Relaxed structures: NaTl

Biaxial strain was applied to NaTl in the (110) plane. Positive strain is tensile. The atoms and the rest of the lattice relaxed, so that the only stress is the imposed one.

NaTl (Fd-3m), +1% biaxial strain in the (110) plane, relaxed in PBE:
{"group": "Imma", "cell": {"a": 5.402, "b": 5.49, "c": 7.764}, "sites": [["Na", "4e", 0, 0.25, 0.8754], ["Tl", "4e", 0, 0.25, 0.3746]]}

NaTl (Fd-3m), +2% biaxial strain in the (110) plane, relaxed in PBE:
{"group": "Imma", "cell": {"a": 5.363, "b": 5.544, "c": 7.841}, "sites": [["Na", "4e", 0, 0.25, 0.8759], ["Tl", "4e", 0, 0.25, 0.3742]]}

NaTl (Fd-3m), +3% biaxial strain in the (110) plane, relaxed in PBE:
{"group": "Imma", "cell": {"a": 5.322, "b": 5.599, "c": 7.918}, "sites": [["Na", "4e", 0, 0.25, 0.8765], ["Tl", "4e", 0, 0.25, 0.3737]]}

NaTl (Fd-3m), +3% biaxial strain in the (110) plane, other dimensions held, relaxed in PBE:
{"group": "Imma", "cell": {"a": 5.436, "b": 5.599, "c": 7.918}, "sites": [["Na", "4e", 0, 0.25, 0.8762], ["Tl", "4e", 0, 0.25, 0.3738]]}
